Monoclinic W3MoSe4Te3S from first principles

W3MoSe4Te3S was derived from W3MoSe4Te4 (Pm; itself made from WSe2 by substitution) by replacing 25% of the Te by S in an ordered pattern.

Method
We optimised the atoms and lattice with plane-wave PBE+D3(BJ) in GPAW, keeping the symmetry. We then ran the hybrid HSEsol (VASP) on the result. For comparison we relaxed it with the machine-learned potential PET-OMat-S+D3(BJ).

Computing times, on virtual CPUs of a shared server
Method | k-points | One run
PBE+D3(BJ) (GPAW) | 4×8×2 | 2.1 min on 4 CPUs
r2SCAN+rVV10 (VASP) | 4×8×2 | not given
HSEsol (VASP) | 3×4×1 | not given
PET-OMat-S+D3(BJ) | n/a | under 1 s on 1 CPU
One run is the wall time to compute the 12-atom cell from scratch, at fixed geometry with those k-points, plus any analysis of its bands, orbitals and charges, which differs between methods.

The HSEsol k-mesh misses a band edge, which was reached by a step of 0.35 eV along the PBE+D3(BJ) bands. Spin-orbit coupling is left out of the properties listed below, though the crystal holds Te and W. The formation energy's elemental references include the S8 molecule.

Structure
The crystal is monoclinic (Pm). Its primitive cell in fractional coordinates:
a, b, c = 5.759, 3.34, 13.146 Å; α, β, γ = 90°, 89.68°, 90°
Se 0.317 0 0.8716
Se 0.6843 0 0.386
Se 0.82 0.5 0.6211
Se 0.6829 0 0.133
Mo 0.8485 0.5 0.258
S 0.1803 0.5 0.3705
Te 0.317 0 0.6014
Te 0.1858 0.5 0.1135
Te 0.8127 0.5 0.8917
W 0.1501 0.5 0.7472
W 0.3508 0 0.2599
W 0.6506 0 0.746

Properties
Property | PBE+D3(BJ) | HSEsol | PET-OMat-S+D3(BJ)
Band gap (eV) | 0.65 | 1.11 | n/a
Formation energy (eV/atom) | −0.445 | n/a | −0.441
Volume per atom (Å³) | 21.07 | n/a | 21.37
Bulk modulus (GPa) | n/a | n/a | 54

In PBE+D3(BJ) the gap is indirect; the valence edge is mainly W d and Mo d.

Stability
At 0 K, PET-OMat-S+D3(BJ) finds no imaginary vibration in a supercell of 24 atoms. Its PBE+D3(BJ) energy of mixing from W3MoSe4Te4 and W3MoSe4S4 in the Pm structure is +12 meV/atom.